Monoclinic Os2Se5 from first principles

Os2Se5 was derived from Ru2O5 (P-1) by replacing Ru by Os, then replacing O by Se.

Structure relaxed by r2SCAN in our DFT code. Relaxed separately: the hybrid HSE06 (our DFT code) and PBEsol (our DFT code).

Computing times, on virtual CPUs of a shared AMD EPYC server
Method | k-points | One run
r2SCAN (our DFT code) | 9×9×9 | 2 min on 2 CPUs
PBEsol (our DFT code) | 9×9×9 | 2.1 min on 1 CPU
rSCAN (VASP) | 9×9×9 | not given
TM (VASP) | 9×9×9 | not given
HSE06 (our DFT code) | 7×7×7 | 57 s on 8 CPUs
One run is the wall time to compute the 7-atom cell from scratch, at fixed geometry with those k-points, plus any analysis of its bands, orbitals and charges, which differs between methods.

The cell's proportions changed by 23% as it relaxed. A machine-learned potential finds that this structure, once disturbed, distorts and gains at least 46 meV per atom. HSE06 tends to make a metal's bands too wide and its moments too large, so a GGA is often nearer to measurement. The density of states is a broadened average over interpolated bands, and can be 20% or more from the value at the Fermi level itself.

data_Os2Se5
_symmetry_space_group_name_H-M 'C2/m'
_symmetry_Int_Tables_number 12
_cell_length_a 11.387
_cell_length_b 4.806
_cell_length_c 7.837
_cell_angle_alpha 90
_cell_angle_beta 129.29
_cell_angle_gamma 90
loop_
_atom_site_label
_atom_site_fract_x
_atom_site_fract_y
_atom_site_fract_z
Se1 0 0 0
Se2 0.3555 0 0.5196
Se3 0.1671 0 0.736
Os1 0.0744 0 0.3426

At 0 K, r2SCAN finds no imaginary vibration at the zone centre, though the machine-learned potential MACE-MPA-0 finds a vibration that is very soft or unstable. In r2SCAN it is unstable against its elements.

Formation energy (eV/atom): r2SCAN gives 0.133, HSE06 gives 0.182, PBEsol gives 0.167
Volume per atom (Å³): r2SCAN gives 23.71, HSE06 gives 23.39, PBEsol gives 22.82
Bulk modulus (GPa): PBEsol gives 45
Density of states at E_F (states/eV per atom): r2SCAN gives 0.38, HSE06 gives 0.27, PBEsol gives 0.42
Shear modulus (GPa): PBEsol gives 25
Debye temperature from elasticity (K): PBEsol gives 206

It has no band gap in r2SCAN, and the states at the Fermi level are mainly Se p and Os d. It has none in HSE06 either. With 12×12×12 k-points in place of 9×9×9, r2SCAN gives a density of states at E_F of 0.42 states/eV per atom.